Crystal record: ScIn2N3 (P3m1)

The starting structure is that of InN (F-43m), with 1/3 of the In replaced by Sc in one ordered arrangement.

Structure relaxed by PBEsol in the program VASP. Also run on that structure: the hybrid HSE06 (VASP) and r2SCAN (GPAW). Relaxed separately: the machine-learned potential PET-OMAD-S.

Computing times, on virtual CPUs of a shared server
Method | k-points | One run
PBEsol (VASP) | 8×8×3 | not given
r2SCAN (GPAW) | 8×8×3 | 4.4 min on 2 CPUs
HSE06 (VASP) | 5×5×2 | not given
PET-OMAD-S | n/a | under 1 s on 1 CPU
One run is the wall time to compute the 6-atom cell from scratch, at fixed geometry with those k-points, plus any analysis of its bands, orbitals and charges, which differs between methods.

Property | Method and value
Band gap (eV) | PBEsol gives 0.68, HSE06 gives 1.67, r2SCAN gives 1.02
Formation energy (eV/atom) | PBEsol gives −0.584, PET-OMAD-S gives −0.580
Volume per atom (Å³) | PBEsol gives 15.05, PET-OMAD-S gives 15.05
Bulk modulus (GPa) | PBEsol gives 139, PET-OMAD-S gives 135
Harmonic-mean electron mass (m_e) | PBEsol gives 0.133, r2SCAN gives 0.161
Shear modulus (GPa) | PBEsol gives 48, PET-OMAD-S gives 47

In PBEsol the gap is nearly direct; the valence edge is mainly N p; the conduction edge is mainly N s and In s. Local-orbital LDA in the program CP2K disagrees on the formation energy, giving −0.796 eV/atom.

At 0 K, PBEsol finds no imaginary vibration at the zone centre.

The crystal is trigonal (P3m1). Its primitive cell in JSON:
{"lattice_angstrom": [[3.5029, 0.0, 0.0], [-1.7514, 3.0336, 0.0], [0.0, 0.0, 8.4983]], "species": ["N", "N", "N", "Sc", "In", "In"], "fractional": [[0.0, 0.0, 0.242], [0.6667, 0.3333, 0.5832], [0.3333, 0.6667, 0.9266], [0.0, 0.0, 0.9974], [0.6667, 0.3333, 0.3297], [0.3333, 0.6667, 0.6711]]}

Sc has 4 N at 2.08 to 2.11 Å; In has 4 N at 2.15 to 2.17 Å.